Relaxed structures: Sr2ZnN2

Biaxial strain was applied to Sr2ZnN2 in the (001) plane. Positive strain is tensile. The atoms and the rest of the lattice relaxed, so that the only stress is the imposed one.

Sr2ZnN2 (I4/mmm), -1% biaxial strain in the (001) plane, relaxed in PBEsol (Quantum ESPRESSO):
{"group": "I4/mmm", "cell": {"a": 3.779, "c": 12.747}, "sites": [["N", "4e", 0, 0, 0.1429], ["Sr", "4e", 0, 0, 0.3415], ["Zn", "2a", 0, 0, 0]]}

Sr2ZnN2 (I4/mmm), +1% biaxial strain in the (001) plane, relaxed in PBEsol (Quantum ESPRESSO):
{"group": "I4/mmm", "cell": {"a": 3.855, "c": 12.637}, "sites": [["N", "4e", 0, 0, 0.144], ["Sr", "4e", 0, 0, 0.3415], ["Zn", "2a", 0, 0, 0]]}

Sr2ZnN2 (I4/mmm), +2% biaxial strain in the (001) plane, relaxed in PBEsol (Quantum ESPRESSO):
{"group": "I4/mmm", "cell": {"a": 3.893, "c": 12.595}, "sites": [["N", "4e", 0, 0, 0.1445], ["Sr", "4e", 0, 0, 0.3414], ["Zn", "2a", 0, 0, 0]]}

Sr2ZnN2 (I4/mmm), +2% biaxial strain in the (001) plane, other dimensions held, relaxed in PBEsol (Quantum ESPRESSO):
{"group": "I4/mmm", "cell": {"a": 3.893, "c": 12.689}, "sites": [["N", "4e", 0, 0, 0.1438], ["Sr", "4e", 0, 0, 0.341], ["Zn", "2a", 0, 0, 0]]}
